Relaxed structures: Mg2Zn3S5

In Mg2Zn3S5, every S atom was replaced by O, Se or Te. Each began in the structure of Mg2Zn3S5, and the atoms and the lattice relaxed within its symmetry.

Mg2Zn3O5 (R3m), relaxed in PBEsol:
{"group": "R3m", "cell": {"a": 3.232, "c": 39.252}, "sites": [["Mg", "3a", 0, 0, 0.4664], ["Mg", "3a", 0, 0, 0.7326], ["O", "3a", 0, 0, 0.0503], ["O", "3a", 0, 0, 0.3168], ["O", "3a", 0, 0, 0.5168], ["O", "3a", 0, 0, 0.7832], ["O", "3a", 0, 0, 0.9171], ["Zn", "3a", 0, 0, 0], ["Zn", "3a", 0, 0, 0.2667], ["Zn", "3a", 0, 0, 0.8668]]}

Mg2Zn3Te5 (R3m), relaxed in PBEsol:
{"group": "R3m", "cell": {"a": 4.373, "c": 54.307}, "sites": [["Mg", "3a", 0, 0, 0.2683], ["Mg", "3a", 0, 0, 0.5308], ["Te", "3a", 0, 0, 0.0821], ["Te", "3a", 0, 0, 0.2171], ["Te", "3a", 0, 0, 0.4793], ["Te", "3a", 0, 0, 0.6848], ["Te", "3a", 0, 0, 0.9544], ["Zn", "3a", 0, 0, 0.0028], ["Zn", "3a", 0, 0, 0.1305], ["Zn", "3a", 0, 0, 0.7334]]}

Mg2Zn3Se5 (R3m), held on the lattice of Mg2Zn3S5, relaxed in PBEsol:
{"group": "R3m", "cell": {"a": 3.86, "c": 47.648}, "sites": [["Mg", "3a", 0, 0, 0.4689], ["Mg", "3a", 0, 0, 0.7322], ["Se", "3a", 0, 0, 0.0465], ["Se", "3a", 0, 0, 0.3156], ["Se", "3a", 0, 0, 0.52], ["Se", "3a", 0, 0, 0.783], ["Se", "3a", 0, 0, 0.9177], ["Zn", "3a", 0, 0, 0.2665], ["Zn", "3a", 0, 0, 0.8688], ["Zn", "3a", 0, 0, 0.9976]]}
